Relaxed structures: LaNi2Si

Shear strain was applied to LaNi2Si between [0001] and [11-20]. The strain is the decrease of the right angle between them, in hundredths of a radian. Only the atoms relaxed in the strained cells.

LaNi2Si (R-3m), +1.12% shear strain between [0001] and [11-20], relaxed in r2SCAN (VASP):
{"group": "P-1", "cell": {"a": 3.987, "b": 3.987, "c": 5.514, "alpha": 89.71, "beta": 69.12, "gamma": 60.0}, "sites": [["La", "1a", 0, 0, 0], ["Ni", "2i", 0.3948, 0.803, 0.4065], ["Si", "1g", 0, 0.5, 0.5]]}

LaNi2Si (R-3m), +1.12% shear strain between [0001] and [11-20], relaxed in PBEsol (VASP):
{"group": "P-1", "cell": {"a": 3.976, "b": 3.976, "c": 5.431, "alpha": 89.71, "beta": 68.84, "gamma": 60.0}, "sites": [["La", "1a", 0, 0, 0], ["Ni", "2i", 0.3956, 0.8026, 0.4053], ["Si", "1g", 0, 0.5, 0.5]]}

LaNi2Si (R-3m), +2.25% shear strain between [0001] and [11-20], relaxed in r2SCAN (VASP):
{"group": "P-1", "cell": {"a": 3.988, "b": 3.988, "c": 5.493, "alpha": 89.41, "beta": 69.35, "gamma": 60.0}, "sites": [["La", "1a", 0, 0, 0], ["Ni", "2i", 0.394, 0.8038, 0.4066], ["Si", "1g", 0, 0.5, 0.5]]}

LaNi2Si (R-3m), +2.25% shear strain between [0001] and [11-20], relaxed in PBEsol (VASP):
{"group": "P-1", "cell": {"a": 3.976, "b": 3.976, "c": 5.411, "alpha": 89.41, "beta": 69.08, "gamma": 60.0}, "sites": [["La", "1a", 0, 0, 0], ["Ni", "2i", 0.3948, 0.8034, 0.4052], ["Si", "1g", 0, 0.5, 0.5]]}

LaNi2Si (R-3m), +3.38% shear strain between [0001] and [11-20], relaxed in r2SCAN (VASP):
{"group": "P-1", "cell": {"a": 3.988, "b": 3.988, "c": 5.473, "alpha": 89.11, "beta": 69.59, "gamma": 60.01}, "sites": [["La", "1a", 0, 0, 0], ["Ni", "2i", 0.3932, 0.8046, 0.4066], ["Si", "1g", 0, 0.5, 0.5]]}

LaNi2Si (R-3m), +3.38% shear strain between [0001] and [11-20], relaxed in PBEsol (VASP):
{"group": "P-1", "cell": {"a": 3.976, "b": 3.976, "c": 5.391, "alpha": 89.11, "beta": 69.31, "gamma": 60.01}, "sites": [["La", "1a", 0, 0, 0], ["Ni", "2i", 0.3941, 0.8042, 0.4051], ["Si", "1g", 0, 0.5, 0.5]]}
